Relaxed structures: PbSnSSe

A uniaxial stress strained PbSnSSe along [1-100]. Positive strain is tensile. The atoms and the rest of the lattice relaxed, so that the only stress is the imposed one.

PbSnSSe (R3m), relaxed in LDA (VASP):
{"group": "R3m", "cell": {"a": 4.155, "c": 40.713}, "sites": [["Pb", "3a", 0, 0, 0.7479], ["Pb", "3a", 0, 0, 0.9989], ["S", "3a", 0, 0, 0.3732], ["S", "3a", 0, 0, 0.6239], ["Se", "3a", 0, 0, 0.1259], ["Se", "3a", 0, 0, 0.8766], ["Sn", "3a", 0, 0, 0.2523], ["Sn", "3a", 0, 0, 0.5013]]}

PbSnSSe (R3m), relaxed in vdW-DF2 (VASP):
{"group": "R3m", "cell": {"a": 4.389, "c": 44.385}, "sites": [["Pb", "3a", 0, 0, 0.0026], ["Pb", "3a", 0, 0, 0.7509], ["S", "3a", 0, 0, 0.37], ["S", "3a", 0, 0, 0.6212], ["Se", "3a", 0, 0, 0.1222], ["Se", "3a", 0, 0, 0.8734], ["Sn", "3a", 0, 0, 0.2557], ["Sn", "3a", 0, 0, 0.504]]}

PbSnSSe (R3m), -0.8% uniaxial strain along [1-100], relaxed in r2SCAN (our DFT code):
{"group": "Cm", "cell": {"a": 7.279, "b": 4.253, "c": 14.166, "beta": 99.27}, "sites": [["Pb", "2a", 0.2487, 0, 0.751], ["Pb", "2a", 0.4959, 0.5, 0.9985], ["S", "2a", 0.1345, 0.5, 0.8845], ["S", "2a", 0.3842, 0, 0.1331], ["Se", "2a", 0.1299, 0, 0.3747], ["Se", "2a", 0.3814, 0.5, 0.6262], ["Sn", "2a", 0.2349, 0.5, 0.2398], ["Sn", "2a", 0.4905, 0, 0.4922]]}

PbSnSSe (R3m), -0.8% uniaxial strain along [1-100], relaxed in r2SCAN+rVV10 (our DFT code):
{"group": "Cm", "cell": {"a": 7.244, "b": 4.228, "c": 14.025, "beta": 99.58}, "sites": [["Pb", "2a", 0.2503, 0, 0.7543], ["Pb", "2a", 0.4983, 0.5, 0.0017], ["S", "2a", 0.1317, 0.5, 0.8816], ["S", "2a", 0.3813, 0, 0.13], ["Se", "2a", 0.127, 0, 0.3718], ["Se", "2a", 0.3783, 0.5, 0.6235], ["Sn", "2a", 0.2397, 0.5, 0.2422], ["Sn", "2a", 0.4934, 0, 0.4948]]}

PbSnSSe (R3m), +0.8% uniaxial strain along [1-100], relaxed in r2SCAN (our DFT code):
{"group": "Cm", "cell": {"a": 7.396, "b": 4.232, "c": 14.114, "beta": 100.46}, "sites": [["Pb", "2a", 0.244, 0.5, 0.2464], ["Pb", "2a", 0.4933, 0.5, 0.9992], ["S", "2a", 0.1357, 0.5, 0.8698], ["S", "2a", 0.3849, 0, 0.1179], ["Se", "2a", 0.1353, 0, 0.3756], ["Se", "2a", 0.3838, 0.5, 0.6273], ["Sn", "2a", 0.2346, 0, 0.7583], ["Sn", "2a", 0.4884, 0, 0.5056]]}

PbSnSSe (R3m), +0.8% uniaxial strain along [1-100], relaxed in r2SCAN+rVV10 (our DFT code):
{"group": "Cm", "cell": {"a": 7.361, "b": 4.21, "c": 13.975, "beta": 100.3}, "sites": [["Pb", "2a", 0.245, 0.5, 0.2444], ["Pb", "2a", 0.4947, 0.5, 0.9973], ["S", "2a", 0.1331, 0.5, 0.8715], ["S", "2a", 0.3823, 0, 0.1197], ["Se", "2a", 0.133, 0, 0.3773], ["Se", "2a", 0.382, 0.5, 0.6291], ["Sn", "2a", 0.2384, 0, 0.7568], ["Sn", "2a", 0.4914, 0, 0.504]]}

PbSnSSe (R3m), +1.6% uniaxial strain along [1-100], relaxed in r2SCAN (our DFT code):
{"group": "Cm", "cell": {"a": 7.455, "b": 4.228, "c": 14.088, "beta": 100.75}, "sites": [["Pb", "2a", 0.0082, 0, 0.001], ["Pb", "2a", 0.2572, 0, 0.7539], ["S", "2a", 0.1125, 0.5, 0.8818], ["S", "2a", 0.3617, 0, 0.1298], ["Se", "2a", 0.1147, 0, 0.3725], ["Se", "2a", 0.3628, 0.5, 0.6244], ["Sn", "2a", 0.0143, 0.5, 0.4947], ["Sn", "2a", 0.2686, 0.5, 0.2419]]}

PbSnSSe (R3m), +1.6% uniaxial strain along [1-100], relaxed in PBEsol (our DFT code):
{"group": "Cm", "cell": {"a": 7.371, "b": 4.173, "c": 13.833, "beta": 100.7}, "sites": [["Pb", "2a", 0.2481, 0.5, 0.2437], ["Pb", "2a", 0.4982, 0.5, 0.9967], ["S", "2a", 0.1253, 0.5, 0.8716], ["S", "2a", 0.3746, 0, 0.1197], ["Se", "2a", 0.1268, 0, 0.3776], ["Se", "2a", 0.3772, 0.5, 0.6297], ["Sn", "2a", 0.0001, 0.5, 0.504], ["Sn", "2a", 0.2495, 0, 0.7569]]}

PbSnSSe (R3m), +1.6% uniaxial strain along [1-100], relaxed in LDA (VASP):
{"group": "Cm", "cell": {"a": 7.312, "b": 4.141, "c": 13.719, "beta": 100.72}, "sites": [["Pb", "2a", 0.0014, 0, 0.0033], ["Pb", "2a", 0.2518, 0, 0.7564], ["S", "2a", 0.1259, 0.5, 0.8805], ["S", "2a", 0.3751, 0, 0.1284], ["Se", "2a", 0.123, 0, 0.3701], ["Se", "2a", 0.3735, 0.5, 0.6224], ["Sn", "2a", 0.2498, 0.5, 0.2429], ["Sn", "2a", 0.4996, 0, 0.496]]}

PbSnSSe (R3m), +1.6% uniaxial strain along [1-100], relaxed in vdW-DF2 (VASP):
{"group": "Cm", "cell": {"a": 7.725, "b": 4.392, "c": 14.733, "beta": 101.0}, "sites": [["Pb", "2a", 0.2405, 0.5, 0.2467], ["Pb", "2a", 0.4897, 0.5, 0.002], ["S", "2a", 0.141, 0.5, 0.8705], ["S", "2a", 0.3889, 0, 0.1161], ["Se", "2a", 0.1387, 0, 0.3714], ["Se", "2a", 0.3885, 0.5, 0.6256], ["Sn", "2a", 0.2295, 0, 0.7613], ["Sn", "2a", 0.4832, 0, 0.5063]]}

PbSnSSe (R3m), +1.6% uniaxial strain along [1-100], relaxed in r2SCAN+rVV10 (our DFT code):
{"group": "Cm", "cell": {"a": 7.42, "b": 4.202, "c": 13.966, "beta": 100.63}, "sites": [["Pb", "2a", 0.2442, 0.5, 0.2446], ["Pb", "2a", 0.4935, 0.5, 0.9975], ["S", "2a", 0.1357, 0.5, 0.8715], ["S", "2a", 0.3849, 0, 0.1195], ["Se", "2a", 0.1349, 0, 0.3769], ["Se", "2a", 0.3834, 0.5, 0.6289], ["Sn", "2a", 0.2348, 0, 0.757], ["Sn", "2a", 0.4885, 0, 0.5041]]}

PbSnSSe (R3m), +1.6% uniaxial strain along [1-100], other dimensions held, relaxed in r2SCAN (our DFT code):
{"group": "Cm", "cell": {"a": 7.455, "b": 4.236, "c": 14.185, "beta": 100.09}, "sites": [["Pb", "2a", 0.0099, 0, 0.0023], ["Pb", "2a", 0.2588, 0, 0.7552], ["S", "2a", 0.1102, 0.5, 0.8803], ["S", "2a", 0.3597, 0, 0.1283], ["Se", "2a", 0.1133, 0, 0.3714], ["Se", "2a", 0.3611, 0.5, 0.6232], ["Sn", "2a", 0.0162, 0.5, 0.496], ["Sn", "2a", 0.2708, 0.5, 0.2433]]}

PbSnSSe (R3m), +1.6% uniaxial strain along [1-100], other dimensions held, relaxed in r2SCAN+rVV10 (our DFT code):
{"group": "Cm", "cell": {"a": 7.42, "b": 4.216, "c": 14.008, "beta": 100.17}, "sites": [["Pb", "2a", 0.0075, 0, 0.0031], ["Pb", "2a", 0.2569, 0, 0.7561], ["S", "2a", 0.1139, 0.5, 0.8797], ["S", "2a", 0.3632, 0, 0.1277], ["Se", "2a", 0.1158, 0, 0.3706], ["Se", "2a", 0.3642, 0.5, 0.6225], ["Sn", "2a", 0.0125, 0.5, 0.4966], ["Sn", "2a", 0.2661, 0.5, 0.2437]]}
